Cs3KH4S2Se2 (P1)

Cs3KH4S2Se2 was derived from Cs2H2SSe (P1) by rearranging the S and Se atoms into a pattern of space group P-1, then replacing 25% of the Cs by K in an ordered pattern.

VASP relaxed the cell in r2SCAN, with PBE PAW potentials (H, S, K_sv, Se, Cs_sv), a 520 eV cutoff, Gaussian smearing of 0.02 eV. That geometry also served for the hybrid HSE06 (VASP). A copy was also relaxed with PBEsol (VASP).

Computing times, on virtual CPUs of a shared AMD EPYC server
Method | k-points | One run
r2SCAN (VASP) | 4×4×4 | not given
PBEsol (VASP) | 4×4×4 | not given
r2SCAN+D3(BJ) (GPAW) | 4×4×4 | 15 min on 8 CPUs
MS-B86bl (VASP) | 4×4×4 | not given
HSE06 (VASP) | 2×2×2 | not given
PBE0 (VASP) | 2×2×2 | not given
One run is the wall time to compute the 12-atom cell from scratch, at fixed geometry with those k-points, plus any analysis of its bands, orbitals and charges, which differs between methods.

The formation energy's elemental references include the S8 molecule. Optical values are for the mean permittivity over polarisations, from direct transitions, broadened by 0.1 eV or more, and lack excitons, local fields and phonons. They have a k-mesh of their own (6×6×6), which can leave them a few per cent off. For HSE06 they come from the transitions of r2SCAN, all moved by the difference between the direct gaps, which can jump by a few tenths of an eV where that gap changes its k-point or its bands. The onset of absorption is not the band gap. In tests on known crystals, it was typically 23% too low in PBEsol and 8% too low in r2SCAN, but 9% too high with the hybrid HSE06.

The crystal is triclinic, P1 (No. 1), with a = 7.246 Å, b = 7.326 Å, c = 7.787 Å, α = 105.9°, β = 106.1°, γ = 97.8°. Its sites are H (0.843, 0.842, 0.383), (0.339, 0.320, 0.347), (0.959, 0.453, 0.133), (0.474, 0.952, 0.160); S (0.016, 0.525, 0.010), (0.261, 0.250, 0.460); Se (0.526, 0.010, 0.010), (0.784, 0.778, 0.527); K (0.018, 0.993, 0.012); Cs (0.500, 0.496, 0.979), (0.279, 0.771, 0.501), (0.791, 0.281, 0.522).

Method | Band gap (eV) | Formation energy (eV/atom) | Volume per atom (Å³) | Onset of strong absorption (10 per μm), in eV
r2SCAN | 3.31 | −0.872 | 30.99 | 4.23
HSE06 | 3.85 | n/a | n/a | 4.71
PBEsol | 2.74 | −0.747 | 29.42 | 3.71

In r2SCAN the gap is direct in this ordered cell; the valence edge is mainly Se p. MS-B86bl in the program VASP disagrees on the volume per atom, giving 35.35 Å³. The machine-learned potential PET-OMAD-S+D3(BJ) has no result, as it relaxes the crystal to another structure.

Its r2SCAN energy of mixing from Cs2H2SSe and K2H2SSe in the P-1 structure is +12 meV/atom.